Relaxed structures: Sr2HfRuO6

Films of Sr2HfRuO6 with (100) faces were cut to different thicknesses. Each has the bulk's composition, and bare surfaces. The in-plane lattice was held at the bulk's, and all atoms relaxed.

The (100) surface of Sr2HfRuO6 (I4/m), 5.7 Å film, spin-polarized, relaxed in PBE:
20
Lattice="5.6854 0 0 0 8.1466 0 0 0 18.2811" pbc="T T F"
O 4.409 4.073 6.559
O 0.938 0 6.83
Sr 5.539 2.04 7.66
Ru 3.013 4.073 7.72
Sr 5.539 6.106 7.66
O 2.94 2.009 7.785
O 2.94 6.138 7.785
Hf 2.557 0 7.887
O 1.134 4.073 8.6
O 4.573 0 8.871
O 3.955 4.073 9.41
O 1.709 0 9.681
Hf 0.286 4.073 10.395
O 5.588 2.065 10.496
O 5.588 6.082 10.496
Ru 5.515 0 10.561
Sr 2.989 2.033 10.621
Sr 2.989 6.114 10.621
O 1.905 4.073 11.451
O 4.119 0 11.722

The (100) surface of Sr2HfRuO6 (I4/m), 8.5 Å film, spin-polarized, relaxed in PBE:
30
Lattice="5.6854 0 0 0 8.1466 0 0 0 21.1243" pbc="T T F"
O 4.447 4.073 6.663
O 0.979 0 6.752
Sr 5.618 2.032 7.717
Sr 5.618 6.115 7.717
Hf 2.624 0 7.777
O 2.961 2.021 7.767
Ru 2.998 4.073 7.77
O 2.961 6.125 7.767
O 1.164 4.073 8.775
O 4.588 0 8.918
O 1.71 0 9.503
O 3.924 4.073 9.467
Ru 0 0 10.562
O 0 2.026 10.562
Sr 2.843 2.013 10.562
Hf 0 4.073 10.562
O 0 6.12 10.562
Sr 2.843 6.134 10.562
O 3.976 0 11.621
O 1.762 4.073 11.657
O 1.097 0 12.206
O 4.522 4.073 12.35
Hf 3.062 0 13.347
Sr 0.068 2.032 13.407
O 2.725 2.021 13.358
Ru 2.688 4.073 13.354
Sr 0.068 6.115 13.407
O 2.725 6.125 13.358
O 4.706 0 14.373
O 1.239 4.073 14.461

The (100) surface of Sr2HfRuO6 (I4/m), 11.4 Å film, spin-polarized, relaxed in PBE:
40
Lattice="5.6854 0 0 0 8.1466 0 0 0 23.9676" pbc="T T F"
O 4.443 4.073 6.639
O 0.948 0 6.772
Sr 5.591 2.028 7.709
Sr 5.591 6.119 7.709
Hf 2.597 0 7.802
O 2.94 2.026 7.756
Ru 2.997 4.073 7.754
O 2.94 6.121 7.756
O 1.163 4.073 8.741
O 4.501 0 8.955
O 3.939 4.073 9.431
O 1.672 0 9.528
Hf 0.067 4.073 10.541
Ru 5.638 0 10.582
Sr 2.888 2.017 10.584
O 5.684 2.005 10.562
Sr 2.888 6.13 10.584
O 5.684 6.142 10.562
O 1.726 4.073 11.713
O 4.018 0 11.758
O 4.51 4.073 12.209
O 1.116 0 12.254
Hf 2.776 0 13.426
O 2.844 2.068 13.406
Sr 5.64 2.056 13.383
Ru 2.89 4.073 13.385
O 2.844 6.078 13.406
Sr 5.64 6.09 13.383
O 1.17 4.073 14.44
O 4.589 0 14.537
O 4.027 4.073 15.012
O 1.68 0 15.227
Ru 5.531 0 16.214
O 5.588 2.047 16.211
Hf 0.246 4.073 16.166
O 5.588 6.099 16.211
Sr 2.937 2.046 16.258
Sr 2.937 6.101 16.258
O 1.895 4.073 17.196
O 4.085 0 17.329
